Relaxed structures: SiSn

The amount of Ga in SiSn was varied, by putting it in place of one Sn atom (next to 4 Si) in cells of 32, 16 and 8 atoms. In each cell the atoms and the lattice relaxed.

SiSn (Cm), relaxed in r2SCAN (our DFT code):
{"group": "Cm", "cell": {"a": 14.17, "b": 4.228, "c": 7.351, "beta": 99.83}, "sites": [["Si", "2a", 0.066, 0.5, 0.2023], ["Si", "2a", 0.0668, 0, 0.6736], ["Si", "2a", 0.1127, 0, 0.3722], ["Si", "2a", 0.3164, 0.5, 0.9387], ["Sn", "2a", 0.1292, 0.5, 0.8748], ["Sn", "2a", 0.298, 0, 0.4331], ["Sn", "2a", 0.3797, 0, 0.1182], ["Sn", "2a", 0.3813, 0.5, 0.6372]]}

SiSn (Cm), relaxed in LAK (VASP):
{"group": "Cm", "cell": {"a": 14.378, "b": 4.281, "c": 7.454, "beta": 99.8}, "sites": [["Si", "2a", 0.1831, 0, 0.0618], ["Si", "2a", 0.3875, 0.5, 0.6266], ["Si", "2a", 0.4332, 0.5, 0.3276], ["Si", "2a", 0.4343, 0, 0.7963], ["Sn", "2a", 0.1187, 0, 0.363], ["Sn", "2a", 0.1205, 0.5, 0.8823], ["Sn", "2a", 0.2023, 0.5, 0.567], ["Sn", "2a", 0.3704, 0, 0.1255]]}

SiSn (Cm), relaxed in LDA (CP2K):
{"group": "Cm", "cell": {"a": 13.915, "b": 4.163, "c": 7.224, "beta": 99.9}, "sites": [["Si", "2a", 0.1838, 0, 0.0612], ["Si", "2a", 0.3867, 0.5, 0.6282], ["Si", "2a", 0.4334, 0.5, 0.3254], ["Si", "2a", 0.4339, 0, 0.7983], ["Sn", "2a", 0.1195, 0, 0.3639], ["Sn", "2a", 0.1206, 0.5, 0.8813], ["Sn", "2a", 0.2008, 0.5, 0.5665], ["Sn", "2a", 0.3712, 0, 0.1252]]}

Ga substituting for Sn (next to 4 Si) in SiSn (Cm), 6.25% Ga, relaxed in r2SCAN (our DFT code):
32
Lattice="-7.0988 -6.2482 -0.0128 -5.8572 2.0837 -7.2381 1.2307 -8.3206 -7.2153" pbc="T T T"
Sn -6.607 -8.35 -13.548
Si -5.973 -6.247 -12.088
Sn -10.499 -8.333 -11.861
Sn -3.387 -6.24 -11.898
Sn -9.541 -6.232 -10.35
Sn -9.548 -10.425 -10.33
Sn -2.451 -8.321 -10.344
Si -6.987 -10.415 -9.953
Si -6.991 -6.214 -9.901
Si -6.545 -12.494 -8.695
Si -6.56 -8.327 -8.698
Si -6.623 -4.159 -8.572
Sn -4.03 -8.32 -8.085
Sn -11.103 -6.211 -8.077
Sn -4.065 -4.156 -8.083
Si -3.317 -10.412 -6.789
Si -3.322 -6.232 -6.773
Si -10.255 -4.163 -6.776
Si -3.312 -2.077 -6.784
Sn -7.844 -8.295 -6.322
Sn -0.752 -6.242 -6.322
Ga -7.843 -4.163 -6.34
Si -7.26 -2.201 -4.951
Si -7.22 -10.402 -4.859
Si -7.256 -6.125 -4.948
Sn -4.685 -6.235 -4.631
Sn -4.688 -2.084 -4.648
Sn -3.673 -4.149 -3.12
Si -8.224 -6.244 -2.74
Si -1.128 -4.179 -2.657
Si -0.678 -2.071 -1.459
Sn -5.243 -4.207 -0.852

Ga substituting for Sn (next to 4 Si) in SiSn (Cm), 6.25% Ga, relaxed in PBEsol (our DFT code):
32
Lattice="-7.0802 -6.2223 -0.0155 -5.8448 2.0752 -7.21 1.2235 -8.2847 -7.183" pbc="T T T"
Sn -6.596 -8.315 -13.491
Si -5.966 -6.22 -12.038
Sn -3.387 -6.212 -11.854
Sn -10.478 -8.3 -11.816
Sn -9.521 -10.384 -10.289
Sn -2.444 -8.283 -10.3
Sn -9.514 -6.206 -10.31
Si -6.969 -10.37 -9.908
Si -6.974 -6.186 -9.856
Si -6.535 -12.441 -8.659
Si -6.552 -8.291 -8.661
Si -6.615 -4.141 -8.535
Sn -4.028 -8.283 -8.053
Sn -4.063 -4.138 -8.052
Sn -11.082 -6.184 -8.048
Si -3.309 -10.369 -6.765
Si -10.222 -4.145 -6.755
Si -3.303 -2.067 -6.758
Si -3.315 -6.204 -6.745
Sn -7.825 -8.26 -6.295
Sn -0.753 -6.215 -6.295
Ga -7.822 -4.146 -6.319
Si -7.243 -6.095 -4.93
Si -7.247 -2.196 -4.934
Si -7.205 -10.359 -4.839
Sn -4.68 -6.209 -4.611
Sn -4.684 -2.071 -4.631
Sn -3.658 -4.128 -3.111
Si -8.2 -6.219 -2.728
Si -1.122 -4.163 -2.64
Si -0.68 -2.062 -1.451
Sn -5.234 -4.192 -0.855

Ga substituting for Sn (next to 4 Si) in SiSn (Cm), 6.25% Ga, relaxed in LDA (CP2K):
32
Lattice="-6.9671 -6.1637 -0.0092 -5.7457 2.0562 -7.1099 1.2145 -8.2117 -7.0936" pbc="T T T"
Sn -6.471 -8.24 -13.309
Si -5.852 -6.165 -11.887
Sn -3.307 -6.158 -11.681
Sn -10.286 -8.221 -11.643
Sn -9.38 -10.285 -10.159
Sn -2.415 -8.21 -10.172
Sn -9.375 -6.151 -10.173
Si -6.859 -10.274 -9.777
Si -6.864 -6.131 -9.728
Si -6.42 -12.327 -8.539
Si -6.434 -8.215 -8.539
Si -6.493 -4.104 -8.42
Sn -3.941 -8.21 -7.948
Sn -10.888 -6.129 -7.936
Sn -3.974 -4.101 -7.947
Si -3.248 -10.275 -6.674
Si -3.254 -6.149 -6.657
Si -10.064 -4.106 -6.658
Si -3.245 -2.049 -6.667
Sn -7.69 -8.185 -6.207
Sn -0.729 -6.16 -6.213
Ga -7.686 -4.108 -6.23
Si -7.114 -6.046 -4.864
Si -7.117 -2.168 -4.867
Si -7.078 -10.263 -4.783
Sn -4.586 -2.054 -4.553
Sn -4.583 -6.155 -4.538
Sn -3.621 -4.095 -3.071
Si -8.079 -6.162 -2.685
Si -1.114 -4.126 -2.612
Si -0.668 -2.046 -1.427
Sn -5.14 -4.148 -0.838

Ga substituting for Sn (next to 4 Si) in SiSn (Cm), 12.5% Ga, relaxed in r2SCAN (our DFT code):
16
Lattice="7.0923 2.0565 0.0232 -0.0022 8.2375 0.0005 -1.2303 4.1189 7.1829" pbc="T T T"
Si 2.56 4.124 0.449
Si 2.711 8.229 0.477
Sn 5.122 4.119 0.934
Ga 5.124 8.235 0.904
Si 5.694 6.283 2.309
Si 5.694 10.19 2.301
Sn 1.178 8.238 2.515
Sn 1.17 4.114 2.578
Sn 2.198 6.2 4.108
Sn 2.19 10.273 4.126
Si 4.749 6.162 4.522
Si 4.757 10.308 4.523
Si 5.166 8.231 5.759
Si 5.103 12.359 5.855
Sn 0.604 6.143 6.363
Sn 0.564 10.33 6.363

Ga substituting for Sn (next to 4 Si) in SiSn (Cm), 12.5% Ga, relaxed in PBEsol (our DFT code):
16
Lattice="7.0761 2.048 0.0264 -0.0015 8.201 0.0007 -1.2238 4.1007 7.1468" pbc="T T T"
Si 2.559 4.107 0.446
Si 2.717 8.191 0.473
Sn 5.112 4.103 0.936
Ga 5.118 8.197 0.899
Si 5.682 6.26 2.299
Si 5.676 10.141 2.29
Sn 1.17 8.206 2.495
Sn 1.167 4.094 2.57
Sn 2.2 6.18 4.086
Sn 2.195 10.222 4.11
Si 4.745 6.134 4.504
Si 4.755 10.264 4.506
Si 5.153 8.195 5.736
Si 5.088 12.304 5.83
Sn 0.6 6.114 6.332
Sn 0.557 10.287 6.331

Ga substituting for Sn (next to 4 Si) in SiSn (Cm), 12.5% Ga, relaxed in LDA (CP2K):
16
Lattice="6.9597 2.032 0.0171 -0.002 8.1388 0.0006 -1.213 4.0697 7.0656" pbc="T T T"
Si 2.512 4.075 0.437
Si 2.654 8.131 0.465
Sn 5.031 4.07 0.92
Ga 5.034 8.135 0.881
Si 5.591 6.206 2.261
Si 5.588 10.069 2.254
Sn 1.16 4.065 2.546
Sn 1.165 8.141 2.489
Sn 2.136 6.124 4.031
Sn 2.128 10.152 4.048
Si 4.649 6.086 4.445
Si 4.656 10.187 4.446
Si 5.062 8.133 5.666
Si 5.003 12.21 5.757
Sn 0.595 6.071 6.253
Sn 0.557 10.205 6.252

Ga substituting for Sn (next to 4 Si) in SiSn (Cm), 25% Ga, relaxed in r2SCAN (our DFT code):
8
Lattice="0.0003 4.0407 0.0002 -1.2077 -0.0003 7.1039 7.079 -2.0208 0.0416" pbc="T T T"
Si 2.732 0 0.477
Ga 5.138 0 0.922
Si 5.646 2.02 2.237
Sn 1.131 0 2.471
Sn 2.224 2.02 4.101
Si 4.788 2.02 4.485
Si 5.1 -0.001 5.806
Sn 0.568 2.02 6.328

Ga substituting for Sn (next to 4 Si) in SiSn (Cm), 25% Ga, relaxed in PBEsol (our DFT code):
8
Lattice="0.0003 4.0251 0.0002 -1.2004 -0.0003 7.0615 7.061 -2.013 0.0455" pbc="T T T"
Si 2.74 0 0.472
Ga 5.135 0 0.925
Si 5.625 2.012 2.22
Sn 1.125 0 2.453
Sn 2.226 2.012 4.081
Si 4.787 2.012 4.462
Si 5.079 -0.001 5.777
Sn 0.557 2.012 6.296

Ga substituting for Sn (next to 4 Si) in SiSn (Cm), 25% Ga, relaxed in LAK (VASP):
8
Lattice="0.0003 4.082 0.0002 -1.2202 -0.0003 7.2293 7.1918 -2.0415 0.0491" pbc="T T T"
Si 2.756 0 0.489
Ga 5.216 0 0.934
Si 5.742 2.04 2.308
Sn 1.149 0 2.509
Sn 2.271 2.041 4.188
Si 4.87 2.04 4.566
Si 5.201 -0.001 5.893
Sn 0.584 2.041 6.444

Ga substituting for Sn (next to 4 Si) in SiSn (Cm), 25% Ga, relaxed in LDA (CP2K):
8
Lattice="0.0003 3.9903 0.0002 -1.1908 -0.0003 7.013 6.9495 -1.9956 0.0359" pbc="T T T"
Si 2.672 0 0.469
Ga 5.048 0 0.901
Si 5.547 1.995 2.205
Sn 1.126 0 2.457
Sn 2.162 1.995 4.041
Si 4.69 1.995 4.422
Si 5.001 -0.001 5.728
Sn 0.563 1.995 6.237
